Monoclinic AuAgIn2Sn6 from first principles

This crystal was derived from AuCuIn2Sn6 (C2; itself made from AuSn4 by substitution) by replacing Cu by Ag.

How was it computed?
GPAW relaxed the cell in PBEsol, with GPAW's PBE PAW data sets, plane waves to 650 eV, Gaussian smearing of 0.1 eV. A copy was also relaxed with the machine-learned potential PET-OMat-S.

Computing times, on virtual CPUs of a shared server
Method | k-points | One run
PBEsol (GPAW) | 5×5×5 | 2.7 min on 8 CPUs
r2SCAN (VASP) | 5×5×5 | not given
PET-OMat-S | n/a | under 1 s on 1 CPU
One run is the wall time to compute the 10-atom cell from scratch, at fixed geometry with those k-points, plus any analysis of its bands, orbitals and charges, which differs between methods.

The density of states is a broadened average over interpolated bands, and can be 20% or more from the value at the Fermi level itself.

Where are the atoms?
The crystal is monoclinic (C2). Its primitive cell in JSON:
{"lattice_angstrom": [[3.3015, -5.9175, -0.0504], [3.3015, 5.9175, -0.0504], [-0.1026, 0.0, 6.3171]], "species": ["Ag", "In", "In", "Sn", "Sn", "Sn", "Sn", "Sn", "Sn", "Au"], "fractional": [[0.007, 0.993, 0.0], [0.0466, 0.2929, 0.6682], [0.7071, 0.9534, 0.3318], [0.542, 0.7893, 0.8348], [0.2107, 0.458, 0.1652], [0.9725, 0.6906, 0.6654], [0.3094, 0.0275, 0.3346], [0.4661, 0.19, 0.8346], [0.81, 0.5339, 0.1654], [0.509, 0.491, 0.5]]}

What is known of its stability?
At 0 K, PET-OMat-S finds almost no stiffness against one strain.

What does the calculation predict?
Formation energy (eV/atom): PBEsol gives −0.071, PET-OMat-S gives −0.052
Volume per atom (Å³): PBEsol gives 24.68, PET-OMat-S gives 26.30
Density of states at E_F (states/eV per atom): PBEsol gives 0.40

It has no band gap in PBEsol.